V2TaMoS8 (Imm2)

This crystal was modelled from Ti2TaMoS8 (Imm2; itself made from MoS2 by substitution) by replacing Ti by V.

Method
We optimised the atoms and lattice with plane-wave rev-vdW-DF2 in VASP, keeping the symmetry. We then ran r2SCAN+D3(BJ) (VASP) on the result.

Computing times, on virtual CPUs of a shared Intel Xeon server
Method | k-points | One run
rev-vdW-DF2 (VASP) | 10×10×10 | not given
r2SCAN+D3(BJ) (VASP) | 10×10×10 | not given
PBEsol+DMFT (w2dynamics) | 12×12×12 | 23 min on 16 CPUs
One run is the wall time to compute the 12-atom cell from scratch, at fixed geometry with those k-points, plus any analysis of its bands, orbitals and charges, which differs between methods. DMFT's k-points and times are for primitive cells, which can have fewer atoms, and one run covers its bands and all the iterations of its loop.

The formation energy's elemental references include the S8 molecule. The density of states is a broadened average over interpolated bands, and can be 20% or more from the value at the Fermi level itself. The spins were started parallel, and another order may lie lower. A review of the runs doubts the density of states, as the average over energy may be far from the value at the Fermi level itself, and can even change the other way.

Structure
The crystal is orthorhombic (Imm2). Its primitive cell in fractional coordinates:
a, b, c = 3.21, 5.565, 12.433 Å; α, β, γ = 77.07°, 97.42°, 90°
S 0.934 0.7289 0.868
S 0.8113 0.5224 0.6226
S 0.066 0.5969 0.132
S 0.6888 0.6445 0.3777
S 0.4349 0.2357 0.8698
S 0.3112 0.0222 0.6223
S 0.5651 0.1055 0.1302
S 0.1887 0.145 0.3774
V 0.7499 0.9168 0.4999
V 0.2501 0.4167 0.5001
Mo 0 0.3341 0
Ta 0.5 0.8312 0

Properties
Property | rev-vdW-DF2 | r2SCAN+D3(BJ)
Formation energy (eV/atom) | −1.068 | n/a
Spin moment per atom (μB) | 0.14 | 0.17
Volume per atom (Å³) | 17.88 | n/a
Density of states within 0.4 eV of E_F (states/eV per atom) | 0.50 | 0.32

It has no band gap in rev-vdW-DF2, and the states at the Fermi level are mainly V d and S p. Dynamical mean-field theory (PBEsol+DMFT in w2dynamics; U = 3.2 eV and J = 0.53 eV on Mo d; U = 4.9 eV and J = 0.64 eV on V d; a static U of 3 eV on S p) describes the paramagnet at 600 K. Such results depend on U and J, and some true Mott insulators stay metals. The paramagnet is a metal whose quasiparticles are damped, so its mass enhancement is rough. It has a mass enhancement of 1.4 and no large unscreened d moment.